Relaxed structures: SrSnO3

The amount of S in SrSnO3 was varied, by putting it in place of one O atom (3-fold site) in cells of 60, 40 and 10 atoms. In each cell the atoms and the lattice relaxed.

SrSnO3 (Imma), relaxed in LDA (Quantum ESPRESSO):
{"group": "Imma", "cell": {"a": 5.655, "b": 7.969, "c": 5.717}, "sites": [["O", "4e", 0, 0.25, 0.0818], ["O", "8g", 0.25, 0.0459, 0.75], ["Sn", "4a", 0, 0, 0], ["Sr", "4e", 0, 0.25, 0.5097]]}

SrSnO3 (Imma), relaxed in HISS (our DFT code):
{"group": "Imma", "cell": {"a": 5.677, "b": 7.992, "c": 5.712}, "sites": [["O", "4e", 0, 0.25, 0.0693], ["O", "8g", 0.25, 0.0376, 0.75], ["Sn", "4a", 0, 0, 0], ["Sr", "4e", 0, 0.25, 0.5067]]}

S substituting for O (3-fold site) in SrSnO3 (Imma), 2.78% S, relaxed in HSE06 (our DFT code):
60
Lattice="8.5697 4.098 -2.8791 -8.5697 4.098 -2.8791 0 8.1955 5.7576" pbc="T T T"
Sn 0.018 8.182 -5.725
O 1.416 7.664 -4.315
O -1.422 7.888 -4.28
Sr -5.713 6.145 -3.283
Sr -0.072 6.101 -2.904
Sr 5.785 6.101 -2.904
Sn 2.857 7.961 -2.861
Sn -2.877 8.204 -2.852
Sn -2.875 4.084 -2.845
Sr -0.09 10.239 -2.794
O -2.855 6.142 -2.453
O 2.857 6.035 -2.389
O 1.395 3.76 -1.47
O 4.318 3.76 -1.47
O -4.273 3.566 -1.435
O -1.435 3.79 -1.401
O 1.43 8.424 -1.429
O 4.283 8.424 -1.429
O -1.453 8.514 -1.403
O -4.276 8.72 -1.439
O -1.45 11.988 -1.414
O 1.429 12.076 -1.425
S -5.713 6.144 -0.582
O -0.074 6.145 -0.405
O 5.787 6.145 -0.405
O -0.091 14.345 -0.404
Sr 2.857 10.246 -0.115
Sn 0.021 4.106 0.027
Sn 0.001 8.185 0
Sn 5.712 8.185 0
Sn -5.713 8.424 0.017
Sr -2.813 10.292 -0.026
Sn -0.002 12.311 0.006
Sr -2.767 6.141 0.085
Sr 2.857 6.21 0.066
O -0.002 2.044 0.426
O 0.032 10.249 0.358
O 5.681 10.249 0.358
O -5.713 10.356 0.479
O 1.42 4.622 1.44
O 1.429 7.885 1.439
O 4.284 7.885 1.439
O -4.251 12.622 1.412
O 1.426 12.612 1.442
O 4.287 12.612 1.442
O -1.404 4.416 1.476
O -1.407 7.89 1.465
O -4.286 7.978 1.455
O -1.424 12.588 1.468
O -2.765 10.247 2.475
O 2.857 10.246 2.477
Sr -0.044 6.194 2.853
Sn -2.855 8.213 2.885
Sn 2.857 8.224 2.853
Sr -5.713 10.181 2.94
Sr -0.066 10.249 2.903
Sr 5.779 10.249 2.903
Sn 2.857 12.27 2.855
O -1.433 8.49 4.347
O 1.394 8.524 4.291

S substituting for O (3-fold site) in SrSnO3 (Imma), 2.78% S, relaxed in PBEsol (our DFT code):
60
Lattice="8.5655 4.0971 -2.888 -8.5655 4.0971 -2.888 0 8.1935 5.7752" pbc="T T T"
Sn 0.021 8.182 -5.742
O 1.413 7.631 -4.325
O -1.421 7.849 -4.296
Sr -5.71 6.144 -3.309
Sn -2.877 4.085 -2.854
Sr -0.077 6.096 -2.921
Sr 5.787 6.096 -2.921
Sn 2.855 7.964 -2.863
Sn -2.876 8.202 -2.862
Sr -0.08 10.238 -2.797
O 2.855 6.037 -2.355
O -2.84 6.142 -2.426
O 1.387 3.727 -1.485
O 4.323 3.727 -1.485
O -4.268 3.534 -1.437
O -1.435 3.752 -1.408
O 1.431 8.477 -1.431
O 4.28 8.477 -1.431
O -1.451 8.554 -1.411
O -4.27 8.748 -1.441
O -1.443 11.948 -1.423
O 1.431 12.017 -1.427
S -5.71 6.141 -0.615
O -0.072 6.143 -0.443
O 5.782 6.143 -0.443
O -0.088 14.342 -0.441
Sr 2.855 10.243 -0.12
Sn 0.021 4.105 0.026
Sn -0.001 8.184 0
Sn 5.711 8.184 0
Sn -5.71 8.418 0.022
Sr -2.806 10.293 -0.034
Sn -0.001 12.305 0.007
Sr -2.775 6.141 0.091
Sr 2.855 6.207 0.079
O 0.027 10.246 0.406
O 5.684 10.246 0.406
O -0.016 2.045 0.462
O -5.71 10.349 0.523
O 1.415 4.651 1.447
O 1.425 7.841 1.445
O 4.285 7.841 1.445
O -4.243 12.651 1.405
O 1.424 12.651 1.449
O 4.287 12.651 1.449
O -1.404 4.457 1.477
O -4.286 7.92 1.461
O -1.412 7.851 1.465
O -1.428 12.619 1.467
O -2.767 10.245 2.447
O 2.855 10.244 2.445
Sr -0.049 6.196 2.854
Sn -2.855 8.208 2.895
Sn 2.855 8.219 2.859
Sr -0.069 10.246 2.921
Sr 5.779 10.246 2.921
Sn 2.855 12.27 2.861
Sr -5.71 10.18 2.963
O 1.388 8.554 4.293
O -1.427 8.522 4.355

S substituting for O (3-fold site) in SrSnO3 (Imma), 2.78% S, relaxed in HISS (our DFT code):
60
Lattice="8.5173 4.0732 -2.8603 -8.5173 4.0732 -2.8603 0 8.1463 5.7203" pbc="T T T"
Sn 0.019 8.134 -5.687
O 1.408 7.632 -4.288
O -1.411 7.861 -4.25
Sr -5.678 6.107 -3.252
Sr -0.067 6.064 -2.879
Sr 5.745 6.064 -2.879
Sn -2.858 4.061 -2.826
Sn 2.839 7.913 -2.847
Sn -2.861 8.153 -2.833
Sr -0.095 10.177 -2.778
O -2.844 6.106 -2.454
O 2.839 5.999 -2.397
O 1.388 3.755 -1.456
O 4.291 3.755 -1.456
O -4.247 3.559 -1.427
O -1.428 3.788 -1.39
O 1.421 8.345 -1.421
O 4.257 8.345 -1.421
O -1.446 8.44 -1.393
O -4.25 8.653 -1.431
O -1.443 11.939 -1.402
O 1.421 12.034 -1.418
S -5.678 6.108 -0.558
O -0.075 6.107 -0.379
O 5.753 6.107 -0.379
O -0.092 14.26 -0.379
Sr 2.839 10.185 -0.109
Sn 0.022 4.08 0.027
Sn 0.001 8.134 0
Sn 5.678 8.134 0
Sn -5.678 8.374 0.012
Sr -2.8 10.231 -0.02
Sn -0.002 12.238 0.007
Sr -2.744 6.104 0.082
Sr 2.839 6.175 0.056
O 0.034 10.187 0.328
O 5.645 10.187 0.328
O 0.005 2.033 0.406
O -5.678 10.293 0.452
O 1.411 4.58 1.429
O 1.421 7.862 1.427
O 4.257 7.862 1.427
O -4.26 7.96 1.443
O -4.227 12.526 1.405
O 1.418 12.512 1.432
O 4.26 12.512 1.432
O -1.393 4.366 1.467
O -1.396 7.865 1.458
O -1.413 12.493 1.461
O -2.747 10.187 2.482
O 2.839 10.184 2.483
Sr -0.039 6.157 2.84
Sn 2.839 8.175 2.837
Sn 2.839 12.195 2.839
Sn -2.837 8.165 2.867
Sr -5.678 10.118 2.912
Sr -0.064 10.188 2.879
Sr 5.742 10.188 2.879
O -1.426 8.419 4.321
O 1.387 8.453 4.265

S substituting for O (3-fold site) in SrSnO3 (Imma), 4.17% S, relaxed in HSE06 (our DFT code):
{"group": "Fmm2", "cell": {"a": 11.424, "b": 16.547, "c": 11.527}, "sites": [["O", "4a", 0, 0, 0.0925], ["O", "8b", 0.25, 0.25, 0.3391], ["O", "8c", 0, 0.2439, 0.1658], ["O", "8d", 0.2481, 0, 0.9084], ["O", "16e", 0.1247, 0.1109, 0.7528], ["O", "16e", 0.1257, 0.1432, 0.0018], ["O", "16e", 0.1259, 0.1552, 0.5011], ["O", "16e", 0.1264, 0.1044, 0.2484], ["S", "4a", 0, 0, 0.5766], ["Sn", "8c", 0, 0.1239, 0.1237], ["Sn", "8c", 0, 0.1384, 0.6283], ["Sn", "16e", 0.2483, 0.1264, 0.3767], ["Sr", "4a", 0, 0, 0.3418], ["Sr", "4a", 0, 0, 0.8664], ["Sr", "8b", 0.25, 0.25, 0.1232], ["Sr", "8c", 0, 0.2462, 0.8814], ["Sr", "8d", 0.2463, 0, 0.1299]]}

S substituting for O (3-fold site) in SrSnO3 (Imma), 4.17% S, relaxed in PBEsol (our DFT code):
{"group": "Fmm2", "cell": {"a": 11.426, "b": 16.538, "c": 11.563}, "sites": [["O", "4a", 0, 0, 0.0889], ["O", "8b", 0.25, 0.25, 0.336], ["O", "8c", 0, 0.2441, 0.1695], ["O", "8d", 0.2475, 0, 0.9119], ["O", "16e", 0.1248, 0.1077, 0.7529], ["O", "16e", 0.1257, 0.1569, 0.501], ["O", "16e", 0.1258, 0.146, 0.0018], ["O", "16e", 0.127, 0.1025, 0.2476], ["S", "4a", 0, 0, 0.5736], ["Sn", "8c", 0, 0.1239, 0.1234], ["Sn", "8c", 0, 0.1381, 0.6289], ["Sn", "16e", 0.2482, 0.1263, 0.3768], ["Sr", "4a", 0, 0, 0.3406], ["Sr", "4a", 0, 0, 0.866], ["Sr", "8b", 0.25, 0.25, 0.1224], ["Sr", "8c", 0, 0.2462, 0.8824], ["Sr", "8d", 0.2474, 0, 0.1308]]}

S substituting for O (3-fold site) in SrSnO3 (Imma), 4.17% S, relaxed in r2SCAN (our DFT code):
{"group": "Fmm2", "cell": {"a": 11.439, "b": 16.57, "c": 11.558}, "sites": [["O", "4a", 0, 0, 0.0927], ["O", "8b", 0.25, 0.25, 0.3394], ["O", "8c", 0, 0.2439, 0.1655], ["O", "8d", 0.2483, 0, 0.908], ["O", "16e", 0.1248, 0.111, 0.7527], ["O", "16e", 0.1258, 0.143, 0.0018], ["O", "16e", 0.1258, 0.1552, 0.501], ["O", "16e", 0.1264, 0.1047, 0.2483], ["S", "4a", 0, 0, 0.5772], ["Sn", "8c", 0, 0.1238, 0.1237], ["Sn", "8c", 0, 0.1383, 0.6282], ["Sn", "16e", 0.2483, 0.1264, 0.3767], ["Sr", "4a", 0, 0, 0.3424], ["Sr", "4a", 0, 0, 0.867], ["Sr", "8b", 0.25, 0.25, 0.1236], ["Sr", "8c", 0, 0.2462, 0.881], ["Sr", "8d", 0.246, 0, 0.1298]]}

S substituting for O (3-fold site) in SrSnO3 (Imma), 4.17% S, relaxed in HISS (our DFT code):
{"group": "Fmm2", "cell": {"a": 11.353, "b": 16.452, "c": 11.453}, "sites": [["O", "4a", 0, 0, 0.0946], ["O", "8b", 0.25, 0.25, 0.3409], ["O", "8c", 0, 0.2439, 0.1638], ["O", "8d", 0.2487, 0, 0.9064], ["O", "16e", 0.1247, 0.1125, 0.7527], ["O", "16e", 0.1257, 0.1417, 0.0018], ["O", "16e", 0.1259, 0.1542, 0.5011], ["O", "16e", 0.1263, 0.1056, 0.2487], ["S", "4a", 0, 0, 0.5781], ["Sn", "8c", 0, 0.1239, 0.1239], ["Sn", "8c", 0, 0.1384, 0.6281], ["Sn", "16e", 0.2483, 0.1265, 0.3766], ["Sr", "4a", 0, 0, 0.3425], ["Sr", "4a", 0, 0, 0.867], ["Sr", "8b", 0.25, 0.25, 0.1237], ["Sr", "8c", 0, 0.2461, 0.8808], ["Sr", "8d", 0.2457, 0, 0.1296]]}

S substituting for O (3-fold site) in SrSnO3 (Imma), 16.7% S, relaxed in HSE06 (our DFT code):
10
Lattice="-5.7287 0 0 2.8644 -4.4548 -2.9029 -2.8644 -4.4548 2.9029" pbc="T T T"
O -4.294 -4.878 -1.4
O -1.435 -4.878 -1.4
S 0 -2.227 -0.553
Sr -2.864 -6.682 -0.404
Sn -5.729 -8.739 0.079
Sn -5.729 -4.625 0.079
Sr -2.864 -2.227 0.154
O -5.729 -6.682 0.439
O -7.158 -4.031 1.503
O -4.3 -4.031 1.503

S substituting for O (3-fold site) in SrSnO3 (Imma), 16.7% S, relaxed in PBEsol (our DFT code):
10
Lattice="-5.7342 0 0 2.8671 -4.45 -2.9115 -2.8671 -4.45 2.9115" pbc="T T T"
O -4.305 -4.91 -1.413
O -1.429 -4.91 -1.413
S 0 -2.225 -0.567
Sr -2.867 -6.675 -0.405
Sn -5.734 -8.73 0.081
Sn -5.734 -4.62 0.081
Sr -2.867 -2.225 0.158
O -5.734 -6.675 0.479
O -7.172 -3.99 1.499
O -4.296 -3.99 1.499

S substituting for O (3-fold site) in SrSnO3 (Imma), 16.7% S, relaxed in r2SCAN (our DFT code):
10
Lattice="-5.7409 0 0 2.8704 -4.4619 -2.9116 -2.8704 -4.4619 2.9116" pbc="T T T"
O -4.304 -4.886 -1.406
O -1.437 -4.886 -1.406
S 0 -2.231 -0.549
Sr -2.87 -6.693 -0.395
Sn -5.741 -8.754 0.078
Sn -5.741 -4.631 0.078
Sr -2.87 -2.231 0.152
O -5.741 -6.693 0.435
O -7.174 -4.037 1.506
O -4.307 -4.037 1.506

S substituting for O (3-fold site) in SrSnO3 (Imma), 16.7% S, relaxed in LDA (Quantum ESPRESSO):
10
Lattice="-5.6797 0 0 2.8399 -4.4071 -2.8881 -2.8399 -4.4071 2.8881" pbc="T T T"
O -4.266 -4.868 -1.403
O -1.414 -4.868 -1.403
S 0 -2.204 -0.571
Sr -2.84 -6.611 -0.404
Sn -5.68 -8.646 0.083
Sn -5.68 -4.576 0.083
Sr -2.84 -2.204 0.16
O -5.68 -6.611 0.484
O -7.106 -3.946 1.485
O -4.253 -3.946 1.485

S substituting for O (3-fold site) in SrSnO3 (Imma), 16.7% S, relaxed in HISS (our DFT code):
10
Lattice="-5.6893 0 0 2.8447 -4.4282 -2.8829 -2.8447 -4.4282 2.8829" pbc="T T T"
O -4.261 -4.828 -1.387
O -1.428 -4.828 -1.387
S 0 -2.214 -0.54
Sr -2.845 -6.642 -0.397
Sn -5.689 -8.688 0.078
Sn -5.689 -4.596 0.078
Sr -2.845 -2.214 0.15
O -5.689 -6.642 0.413
O -7.106 -4.028 1.496
O -4.273 -4.028 1.496
